Relaxed structures: Zr3Ta2Ti3Si8

One point defect at a time was put into Zr3Ta2Ti3Si8: Ti vacancy (site 1 of 3); Ti vacancy (site 3 of 3). The perfect cell has 32 atoms. Its lattice was held, and the atoms relaxed.

A neutral Ti vacancy (site 1 of 3) in Zr3Ta2Ti3Si8 (Pm), 32-atom cell, relaxed in r2SCAN:
31
Lattice="5.0406 -3.6783 0.9509 -5.0406 -3.6783 -0.9509 2.5445 -3.6783 -13.2088" pbc="T T T"
Zr 4.715 -9.196 -12.321
Zr 4.716 -5.517 -12.312
Si 2.078 -9.196 -11.736
Si 2.09 -5.517 -11.749
Si 0.56 -7.353 -11.471
Si 5.6 -7.36 -10.52
Ti 3.011 -7.354 -10.152
Ti 3.011 -3.681 -10.152
Ti 0.291 -5.517 -9.659
Si -2.303 -5.517 -9.331
Ti 5.317 -5.517 -8.699
Si 2.743 -5.517 -8.374
Si 1.24 -7.355 -8.077
Si 1.24 -3.68 -8.077
Zr 3.667 -7.364 -6.636
Zr 3.667 -3.671 -6.636
Ta 0.926 -5.517 -6.169
Si -1.708 -5.517 -5.657
Ta 5.963 -5.517 -5.199
Si 3.293 -5.517 -4.752
Si 1.785 -7.414 -4.386
Si 1.785 -3.621 -4.386
Ta -0.772 -3.673 -4.15
Ta 4.268 -3.684 -3.2
Ti 1.539 -5.517 -2.681
Si -1.032 -5.517 -2.318
Si -1.043 -1.839 -2.281
Si -2.593 -3.714 -2.121
Si 2.448 -3.643 -1.17
Zr -0.152 -3.698 -0.53
Zr 4.888 -3.659 0.421

A neutral Ti vacancy (site 1 of 3) in Zr3Ta2Ti3Si8 (Pm), 32-atom cell, relaxed in PBEsol:
31
Lattice="5.0188 -3.6646 0.9403 -5.0188 -3.6646 -0.9403 2.5412 -3.6646 -13.1026" pbc="T T T"
Zr 4.697 -9.161 -12.23
Zr 4.698 -5.497 -12.215
Si 2.089 -5.497 -11.659
Si 2.079 -9.161 -11.643
Si 0.553 -7.325 -11.38
Si 5.571 -7.333 -10.44
Ti 3.003 -7.326 -10.075
Ti 3.003 -3.667 -10.075
Ti 0.293 -5.497 -9.581
Si -2.279 -5.497 -9.259
Ti 5.299 -5.497 -8.633
Si 2.745 -5.497 -8.313
Si 1.235 -7.327 -8.014
Si 1.235 -3.667 -8.014
Zr 3.657 -7.337 -6.586
Zr 3.657 -3.657 -6.586
Ta 0.93 -5.497 -6.115
Si -1.682 -5.497 -5.616
Ta 5.941 -5.497 -5.161
Si 3.286 -5.497 -4.719
Si 1.783 -7.397 -4.332
Si 1.783 -3.597 -4.332
Ta -0.758 -3.656 -4.112
Ta 4.26 -3.673 -3.171
Ti 1.528 -5.497 -2.659
Si -1.022 -5.497 -2.292
Si -1.024 -1.832 -2.255
Si -2.594 -3.705 -2.109
Si 2.424 -3.624 -1.168
Zr -0.156 -3.686 -0.522
Zr 4.863 -3.643 0.418

A neutral Ti vacancy (site 3 of 3) in Zr3Ta2Ti3Si8 (Pm), 32-atom cell, relaxed in r2SCAN:
31
Lattice="5.0406 -3.6783 0.9509 -5.0406 -3.6783 -0.9509 2.5445 -3.6783 -13.2088" pbc="T T T"
Zr 4.672 -9.196 -12.305
Zr 4.7 -5.517 -12.316
Si 2.021 -9.196 -11.756
Si 2.058 -5.517 -11.703
Si 0.529 -7.31 -11.375
Si 5.57 -7.403 -10.424
Ti 2.979 -7.371 -10.167
Ti 2.979 -3.664 -10.167
Si -2.31 -5.517 -9.307
Ti 5.345 -5.517 -8.679
Si 2.763 -5.517 -8.42
Si 1.218 -7.314 -8.14
Si 1.218 -3.721 -8.14
Zr 3.669 -7.342 -6.633
Zr 3.669 -3.693 -6.633
Ta 0.954 -5.517 -6.154
Si -1.671 -5.517 -5.706
Ta 5.998 -5.517 -5.211
Si 3.355 -5.517 -4.742
Si 1.828 -7.362 -4.5
Si 1.828 -3.673 -4.5
Ta -0.755 -3.681 -4.119
Ta 4.286 -3.675 -3.168
Ti 1.532 -5.517 -2.712
Ti 1.548 -1.839 -2.709
Si -1.049 -5.517 -2.277
Si -1.057 -1.839 -2.281
Si -2.581 -3.678 -2.045
Si 2.459 -3.679 -1.094
Zr -0.155 -3.671 -0.546
Zr 4.885 -3.686 0.405

A neutral Ti vacancy (site 3 of 3) in Zr3Ta2Ti3Si8 (Pm), 32-atom cell, relaxed in PBEsol:
31
Lattice="5.0188 -3.6646 0.9403 -5.0188 -3.6646 -0.9403 2.5412 -3.6646 -13.1026" pbc="T T T"
Zr 4.661 -9.161 -12.199
Zr 4.69 -5.497 -12.204
Si 2.021 -9.161 -11.66
Si 2.068 -5.497 -11.611
Si 0.529 -7.273 -11.26
Si 5.548 -7.386 -10.32
Ti 2.982 -7.345 -10.095
Ti 2.982 -3.649 -10.095
Si -2.277 -5.497 -9.245
Ti 5.322 -5.497 -8.613
Si 2.763 -5.497 -8.367
Si 1.209 -7.281 -8.096
Si 1.209 -3.713 -8.096
Zr 3.654 -7.313 -6.59
Zr 3.654 -3.681 -6.59
Ta 0.946 -5.497 -6.115
Si -1.659 -5.497 -5.668
Ta 5.969 -5.497 -5.186
Si 3.347 -5.497 -4.713
Si 1.816 -7.335 -4.464
Si 1.816 -3.659 -4.464
Ta -0.75 -3.668 -4.082
Ta 4.269 -3.661 -3.142
Ti 1.525 -5.497 -2.684
Ti 1.539 -1.832 -2.682
Si -1.044 -1.832 -2.252
Si -1.036 -5.497 -2.246
Si -2.576 -3.664 -2.016
Si 2.443 -3.665 -1.075
Zr -0.153 -3.656 -0.531
Zr 4.866 -3.673 0.409
